Relaxed structures: TiSn3S8

In TiSn3S8, one S atom in 24 (site 3 of 4) was replaced by N or Se. All runs used one cell of 36 atoms, in which the atoms and the lattice relaxed.

TiSn3S8 (P-3m1), relaxed in r2SCAN+D3(BJ) (VASP):
{"group": "P-3m1", "cell": {"a": 3.603, "c": 23.53}, "sites": [["S", "2d", "1/3", "2/3", 0.0629], ["S", "2d", "1/3", "2/3", 0.3182], ["S", "2d", "1/3", "2/3", 0.5562], ["S", "2d", "1/3", "2/3", 0.8076], ["Sn", "1a", 0, 0, 0], ["Sn", "2c", 0, 0, 0.2553], ["Ti", "1b", 0, 0, 0.5]]}

TiSn3S8 (P-3m1), relaxed in rev-vdW-DF2 (VASP):
{"group": "P-3m1", "cell": {"a": 3.621, "c": 23.311}, "sites": [["S", "2d", "1/3", "2/3", 0.0646], ["S", "2d", "1/3", "2/3", 0.3201], ["S", "2d", "1/3", "2/3", 0.5569], ["S", "2d", "1/3", "2/3", 0.8091], ["Sn", "1a", 0, 0, 0], ["Sn", "2c", 0, 0, 0.2555], ["Ti", "1b", 0, 0, 0.5]]}

N substituting for S (site 3 of 4) in TiSn3S8 (P-3m1), 1 in 24, spin-polarized, relaxed in r2SCAN+D3(BJ) (VASP):
{"group": "P31m", "cell": {"a": 6.22, "c": 23.425}, "sites": [["N", "1a", 0, 0, 0.7072], ["S", "1a", 0, 0, 0.1916], ["S", "1a", 0, 0, 0.4446], ["S", "1a", 0, 0, 0.9348], ["S", "2b", "1/3", "2/3", 0.1916], ["S", "2b", "1/3", "2/3", 0.4449], ["S", "2b", "1/3", "2/3", 0.6786], ["S", "2b", "1/3", "2/3", 0.9349], ["S", "3c", 0, 0.6601, 0.8057], ["S", "3c", 0, 0.6666, 0.3184], ["S", "3c", 0, 0.6667, 0.0617], ["S", "3c", 0, 0.6682, 0.5582], ["Sn", "3c", 0, 0.326, 0.742], ["Sn", "3c", 0, 0.3333, 0.9983], ["Sn", "3c", 0, 0.3333, 0.2549], ["Ti", "3c", 0, 0.3329, 0.5014]]}

N substituting for S (site 3 of 4) in TiSn3S8 (P-3m1), 1 in 24, spin-polarized, relaxed in rev-vdW-DF2 (VASP):
{"group": "P31m", "cell": {"a": 6.252, "c": 23.096}, "sites": [["N", "1a", 0, 0, 0.705], ["S", "1a", 0, 0, 0.1904], ["S", "1a", 0, 0, 0.4444], ["S", "1a", 0, 0, 0.9321], ["S", "2b", "1/3", "2/3", 0.1904], ["S", "2b", "1/3", "2/3", 0.4447], ["S", "2b", "1/3", "2/3", 0.6762], ["S", "2b", "1/3", "2/3", 0.9322], ["S", "3c", 0, 0.6575, 0.8069], ["S", "3c", 0, 0.6666, 0.0629], ["S", "3c", 0, 0.6666, 0.3211], ["S", "3c", 0, 0.6684, 0.5598], ["Sn", "3c", 0, 0.3229, 0.7411], ["Sn", "3c", 0, 0.3332, 0.9974], ["Sn", "3c", 0, 0.3333, 0.2557], ["Ti", "3c", 0, 0.3327, 0.5021]]}

Se substituting for S (site 3 of 4) in TiSn3S8 (P-3m1), 1 in 24, relaxed in r2SCAN+D3(BJ) (VASP):
{"group": "P31m", "cell": {"a": 6.253, "c": 23.593}, "sites": [["S", "1a", 0, 0, 0.1922], ["S", "1a", 0, 0, 0.4427], ["S", "1a", 0, 0, 0.938], ["S", "2b", "1/3", "2/3", 0.1922], ["S", "2b", "1/3", "2/3", 0.4427], ["S", "2b", "1/3", "2/3", 0.6838], ["S", "2b", "1/3", "2/3", 0.938], ["S", "3c", 0, 0.6663, 0.5546], ["S", "3c", 0, 0.6667, 0.3175], ["S", "3c", 0, 0.6667, 0.0634], ["S", "3c", 0, 0.6676, 0.8093], ["Se", "1a", 0, 0, 0.6772], ["Sn", "3c", 0, 0.3333, 0.2549], ["Sn", "3c", 0, 0.3333, 0.0007], ["Sn", "3c", 0, 0.3362, 0.7465], ["Ti", "3c", 0, 0.3334, 0.4986]]}

Se substituting for S (site 3 of 4) in TiSn3S8 (P-3m1), 1 in 24, relaxed in rev-vdW-DF2 (VASP):
{"group": "P31m", "cell": {"a": 6.285, "c": 23.361}, "sites": [["S", "1a", 0, 0, 0.1908], ["S", "1a", 0, 0, 0.442], ["S", "1a", 0, 0, 0.9364], ["S", "2b", "1/3", "2/3", 0.1908], ["S", "2b", "1/3", "2/3", 0.442], ["S", "2b", "1/3", "2/3", 0.6818], ["S", "2b", "1/3", "2/3", 0.9363], ["S", "3c", 0, 0.6665, 0.5553], ["S", "3c", 0, 0.6667, 0.3195], ["S", "3c", 0, 0.6667, 0.065], ["S", "3c", 0, 0.6675, 0.8107], ["Se", "1a", 0, 0, 0.6751], ["Sn", "3c", 0, 0.3333, 0.2551], ["Sn", "3c", 0, 0.3333, 0.0007], ["Sn", "3c", 0, 0.3363, 0.7463], ["Ti", "3c", 0, 0.3334, 0.4986]]}
